Relaxed structures: Ge2PBr

A uniaxial stress strained a sheet of Ge2PBr along a shortest lattice vector. Positive strain is tensile. The atoms and the rest of the lattice relaxed, so that the only stress is the imposed one.

A sheet of Ge2PBr, -2.4% uniaxial strain along a shortest lattice vector, relaxed in PBE (GPAW):
8
Lattice="0 -4.6478 0 3.6897 0 0 0 0 21.5254" pbc="T T F"
Br 1.845 -0.158 6.407
Ge 0 -1.525 7.774
Ge 1.845 -3.029 9.532
P 0 -4.583 9.696
P 1.845 -2.26 11.83
Ge 0 -0.705 11.993
Ge 1.845 -3.849 13.752
Br 0 -2.481 15.118

A sheet of Ge2PBr, -1.2% uniaxial strain along a shortest lattice vector, relaxed in PBE (GPAW):
8
Lattice="0 -4.6284 0 3.7351 0 0 0 0 21.5254" pbc="T T F"
Br 1.868 -0.166 6.422
Ge 0 -1.521 7.78
Ge 1.868 -3.014 9.531
P 0 -4.556 9.698
P 1.868 -2.242 11.827
Ge 0 -0.7 11.995
Ge 1.868 -3.835 13.745
Br 0 -2.481 15.103

A sheet of Ge2PBr, +1.2% uniaxial strain along a shortest lattice vector, relaxed in PBE (GPAW):
8
Lattice="0 -4.5933 0 3.8258 0 0 0 0 21.5254" pbc="T T F"
Br 1.913 -0.183 6.45
Ge 0 -1.511 7.793
Ge 1.913 -2.987 9.529
P 0 -4.506 9.702
P 1.913 -2.209 11.823
Ge 0 -0.69 11.996
Ge 1.913 -3.807 13.733
Br 0 -2.48 15.075

A sheet of Ge2PBr, +2.4% uniaxial strain along a shortest lattice vector, relaxed in PBE (GPAW):
8
Lattice="0 -4.5761 0 3.8712 0 0 0 0 21.5254" pbc="T T F"
Br 1.936 -0.191 6.464
Ge 0 -1.505 7.798
Ge 1.936 -2.974 9.529
P 0 -4.482 9.704
P 1.936 -2.193 11.821
Ge 0 -0.686 11.996
Ge 1.936 -3.793 13.727
Br 0 -2.479 15.062

A sheet of Ge2PBr, +2.4% uniaxial strain along a shortest lattice vector, other dimensions held, relaxed in PBE (GPAW):
8
Lattice="0 -4.6107 0 3.8712 0 0 0 0 21.5254" pbc="T T F"
Br 1.936 -0.201 6.47
Ge 0 -1.508 7.807
Ge 1.936 -3.001 9.53
P 0 -4.511 9.707
P 1.936 -2.206 11.818
Ge 0 -0.696 11.995
Ge 1.936 -3.814 13.718
Br 0 -2.506 15.056
